Relaxed structures: TaP

Biaxial strain was applied to TaP in the (11-20) plane. Positive strain is tensile. The atoms and the rest of the lattice relaxed, so that the only stress is the imposed one.

TaP (P-6m2), relaxed in PW91 (Quantum ESPRESSO):
{"group": "P-6m2", "cell": {"a": 3.324, "c": 3.333}, "sites": [["P", "1b", 0, 0, 0.5], ["Ta", "1e", "2/3", "1/3", 0]]}

TaP (P-6m2), -0.75% biaxial strain in the (11-20) plane, relaxed in r2SCAN (VASP):
{"group": "Amm2", "cell": {"a": 3.29, "b": 3.34, "c": 5.704}, "sites": [["P", "2b", 0.5, 0, 0.334], ["Ta", "2a", 0, 0, 0.9993]]}

TaP (P-6m2), -0.75% biaxial strain in the (11-20) plane, relaxed in PBEsol (GPAW):
{"group": "Amm2", "cell": {"a": 3.294, "b": 3.31, "c": 5.651}, "sites": [["P", "2b", 0.5, 0, 0.3341], ["Ta", "2a", 0, 0, 0.9992]]}

TaP (P-6m2), -0.75% biaxial strain in the (11-20) plane, relaxed in PBE (CP2K):
{"group": "Amm2", "cell": {"a": 3.303, "b": 3.344, "c": 5.709}, "sites": [["P", "2b", 0.5, 0, 0.3341], ["Ta", "2a", 0, 0, 0.9992]]}

TaP (P-6m2), -1.5% biaxial strain in the (11-20) plane, relaxed in r2SCAN (VASP):
{"group": "Amm2", "cell": {"a": 3.265, "b": 3.365, "c": 5.661}, "sites": [["P", "2b", 0.5, 0, 0.3349], ["Ta", "2a", 0, 0, 0.9985]]}

TaP (P-6m2), -1.5% biaxial strain in the (11-20) plane, relaxed in PBEsol (GPAW):
{"group": "Amm2", "cell": {"a": 3.269, "b": 3.336, "c": 5.608}, "sites": [["P", "2b", 0.5, 0, 0.3351], ["Ta", "2a", 0, 0, 0.9983]]}

TaP (P-6m2), -1.5% biaxial strain in the (11-20) plane, relaxed in PBE (CP2K):
{"group": "Amm2", "cell": {"a": 3.278, "b": 3.369, "c": 5.666}, "sites": [["P", "2b", 0.5, 0, 0.335], ["Ta", "2a", 0, 0, 0.9984]]}

TaP (P-6m2), -2.25% biaxial strain in the (11-20) plane, relaxed in r2SCAN (VASP):
{"group": "Amm2", "cell": {"a": 3.24, "b": 3.393, "c": 5.618}, "sites": [["P", "2b", 0.5, 0, 0.3358], ["Ta", "2a", 0, 0, 0.9975]]}

TaP (P-6m2), -2.25% biaxial strain in the (11-20) plane, relaxed in PBEsol (GPAW):
{"group": "Amm2", "cell": {"a": 3.244, "b": 3.365, "c": 5.566}, "sites": [["P", "2b", 0.5, 0, 0.3362], ["Ta", "2a", 0, 0, 0.9972]]}

TaP (P-6m2), -2.25% biaxial strain in the (11-20) plane, relaxed in PW91 (Quantum ESPRESSO):
{"group": "Amm2", "cell": {"a": 3.258, "b": 3.401, "c": 5.629}, "sites": [["P", "2b", 0.5, 0, 0.336], ["Ta", "2a", 0, 0, 0.9974]]}

TaP (P-6m2), -2.25% biaxial strain in the (11-20) plane, relaxed in PBE (CP2K):
{"group": "Amm2", "cell": {"a": 3.253, "b": 3.396, "c": 5.622}, "sites": [["P", "2b", 0.5, 0, 0.336], ["Ta", "2a", 0, 0, 0.9974]]}

TaP (P-6m2), -2.25% biaxial strain in the (11-20) plane, other dimensions held, relaxed in r2SCAN (VASP):
{"group": "Amm2", "cell": {"a": 3.24, "b": 3.318, "c": 5.618}, "sites": [["P", "2b", 0.5, 0, 0.3346], ["Ta", "2a", 0, 0, 0.9987]]}

TaP (P-6m2), -2.25% biaxial strain in the (11-20) plane, other dimensions held, relaxed in PBEsol (GPAW):
{"group": "Amm2", "cell": {"a": 3.244, "b": 3.287, "c": 5.566}, "sites": [["P", "2b", 0.5, 0, 0.3347], ["Ta", "2a", 0, 0, 0.9986]]}

TaP (P-6m2), -2.25% biaxial strain in the (11-20) plane, other dimensions held, relaxed in PBE (CP2K):
{"group": "Amm2", "cell": {"a": 3.253, "b": 3.321, "c": 5.622}, "sites": [["P", "2b", 0.5, 0, 0.3347], ["Ta", "2a", 0, 0, 0.9987]]}
